Relaxed structures: Mg5Ga2

Films of Mg5Ga2 with (001) faces were cut to different thicknesses. Each has the bulk's composition, and bare surfaces. The in-plane lattice was held at the bulk's, and all atoms relaxed.

The (001) surface of Mg5Ga2 (C2/c), 4.5 Å film, relaxed in PBEsol:
14
Lattice="8.1861 0.008 0 -3.0765 7.586 0 0 0 16.1338" pbc="T T F"
Mg 3.504 5.138 6.633
Mg 0.991 3.353 6.732
Mg 0.844 7.156 6.754
Ga -1.954 6.236 6.985
Ga 3.566 2.401 7.101
Mg 6.106 3.473 7.134
Mg 7.159 0.406 7.486
Mg 1.806 0.761 8.648
Mg -0.217 5.279 8.999
Ga 2.323 6.351 9.033
Ga -0.343 2.508 9.149
Mg 5.044 1.596 9.38
Mg 4.898 5.399 9.402
Mg 2.385 3.615 9.501

The (001) surface of Mg5Ga2 (C2/c), 6.8 Å film, relaxed in PBEsol:
21
Lattice="8.1861 0.008 0 -3.0765 7.586 0 0 0 18.3986" pbc="T T F"
Mg 0.911 2.991 6.601
Mg 3.47 5.148 6.717
Mg 0.829 7.152 6.811
Ga 3.551 2.347 6.89
Mg 6.135 3.502 6.95
Ga -2 6.226 7.148
Mg 7.149 0.455 7.454
Mg 1.844 0.677 8.823
Mg 4.989 1.832 9.199
Ga -0.327 2.533 9.246
Mg 2.371 3.593 9.199
Mg -0.213 5.332 9.199
Ga 2.337 6.491 9.153
Mg 4.874 5.18 9.576
Mg 7.078 0.349 10.945
Ga -1.715 6.65 11.25
Mg 3.874 0.141 11.449
Ga 3.97 2.97 11.509
Mg 6.68 3.689 11.588
Mg 1.345 1.989 11.682
Mg 2.379 5.173 11.798

The (001) surface of Mg5Ga2 (C2/c), 9.1 Å film, relaxed in PBEsol:
28
Lattice="8.1861 0.008 0 -3.0765 7.586 0 0 0 20.6634" pbc="T T F"
Mg 1.402 1.789 6.539
Ga 4.026 2.482 6.73
Mg 3.725 5.158 6.695
Mg 6.518 3.679 6.947
Ga -1.929 6.431 7.006
Mg 0.742 7.34 6.953
Mg 7.033 0.468 7.429
Mg 2.43 3.473 8.94
Ga 2.365 6.457 9.049
Ga -0.229 2.512 9.119
Mg 1.626 0.445 9.225
Mg 5.085 1.909 9.231
Mg -0.165 5.335 9.165
Mg 4.924 5.288 9.588
Mg 6.985 0.254 11.075
Mg -1.361 3.626 11.432
Mg 2.098 5.089 11.439
Mg 3.889 0.199 11.499
Ga 3.953 3.022 11.545
Ga -1.718 6.663 11.614
Mg 1.294 2.061 11.724
Mg 4.877 5.074 13.235
Mg 5.392 1.864 13.716
Mg -0.095 5.781 13.71
Ga 2.576 6.689 13.657
Ga -0.303 3.053 13.933
Mg -0.002 0.376 13.968
Mg 2.322 3.745 14.125

The (001) surface of Mg5Ga2 (C2/c), 11.3 Å film, relaxed in PBEsol:
35
Lattice="8.1861 0.008 0 -3.0765 7.586 0 0 0 22.9282" pbc="T T F"
Mg 0.938 2.992 6.592
Mg 3.493 5.105 6.7
Mg 0.804 7.091 6.771
Ga 3.57 2.267 6.867
Mg 6.128 3.497 6.935
Ga -2.035 6.209 6.999
Mg 7.111 0.406 7.44
Mg 1.802 0.611 8.761
Mg -0.238 5.315 9.096
Mg 5.009 1.842 9.216
Ga -0.33 2.497 9.153
Mg 2.406 3.593 9.18
Ga 2.295 6.467 9.198
Mg 4.891 5.273 9.563
Mg 6.98 0.277 11.038
Ga -1.709 6.655 11.375
Mg 3.924 0.211 11.464
Mg 1.317 1.965 11.464
Mg -1.33 3.746 11.464
Ga 4.018 3.009 11.554
Mg 1.937 4.942 11.89
Mg 4.709 5.002 13.366
Mg 0.219 0.343 13.748
Mg -0.255 6.178 13.712
Ga 2.625 6.957 13.731
Mg 5.814 2.151 13.833
Ga 0.203 3.291 13.775
Mg 2.754 2.026 14.168
Mg 1.867 4.771 15.488
Ga 4.309 3.48 15.929
Mg -1.366 4.517 15.993
Ga -1.19 7.35 16.061
Mg 4.562 0.517 16.157
Mg 4.338 6.36 16.228
Mg 0.223 1.93 16.336
